Computed properties of Ti2SiGeO8 (Pmma)

Ti2SiGeO8 was derived from SnSiO4 (Imma; itself made from SnO2 by substitution) by making a 2 + 2 superlattice of Si and Ge (010) planes ({110} on the underlying tetragonal axes), then replacing Sn by Ti.

Method
Structure relaxed by HSE06 in the program VASP. Also run on that structure: LDA+U (VASP; U = 3 eV on Ti d) and local-orbital PBEsol+U (SIESTA; U = 3.5 eV on Ti 3d). Relaxed separately: r2SCAN (VASP).

Computing times, on virtual CPUs of a shared Intel Xeon server
Method | k-points | One run
HSE06 (VASP) | 4×2×1 | not given
r2SCAN (VASP) | 7×3×2 | not given
LDA+U (VASP) | 7×3×2 | not given
PBEsol+U (SIESTA) | 7×3×2 | 2 min on 4 CPUs
mBJ (VASP) | 7×3×2 | not given
DD-r2SCANH (VASP) | 4×2×1 | not given
One run is the wall time to compute the 24-atom cell from scratch, at fixed geometry with those k-points, plus any analysis of its bands, orbitals and charges, which differs between methods. One run of DD-r2SCANH (VASP) leaves out the run for its permittivity. Semilocal runs correct the energies, forces and stresses of HSE06 (VASP) for a coarse k-mesh, and a single run's time leaves them out.

The HSE06 k-mesh is coarse, which can put its gap about 0.1 eV off.

Structure
Orthorhombic, Pmma (No. 51), with a = 6.284 Å, b = 2.838 Å, c = 12.683 Å
O 4j (0.050, 1/2, 0.1274), 4j (0.041, 1/2, 0.6228), 2e (3/4, 0, 0.0290), 2e (1/4, 0, 0.4660), 2e (1/4, 0, 0.2860), 2e (3/4, 0, 0.2222)
Ge 2f (3/4, 1/2, 0.1253)
Si 2f (1/4, 1/2, 0.3760)
Ti 2e (1/4, 0, 0.1288), 2e (1/4, 0, 0.6221)

Ti has 6 O at 1.90 to 2.00 Å; Si has 6 O at 1.82 to 1.83 Å; Ge has 6 O at 1.87 to 1.88 Å.

Properties
Property | Method and value
Band gap (eV) | HSE06 gives 2.84, r2SCAN gives 1.59, LDA+U gives 1.45, PBEsol+U gives 1.53
Formation energy (eV/atom) | HSE06 gives −2.706, r2SCAN gives −2.828
Volume per atom (Å³) | HSE06 gives 9.42, r2SCAN gives 9.52
Harmonic-mean electron mass (m_e) | r2SCAN gives 0.837
Harmonic-mean hole mass (m_e) | r2SCAN gives 1.75

In HSE06 the gap is direct; the valence edge is mainly O p; the conduction edge is mainly Ti d.

Stability
At 0 K, the machine-learned potential SevenNet-0 finds no imaginary vibration in a supercell of 48 atoms.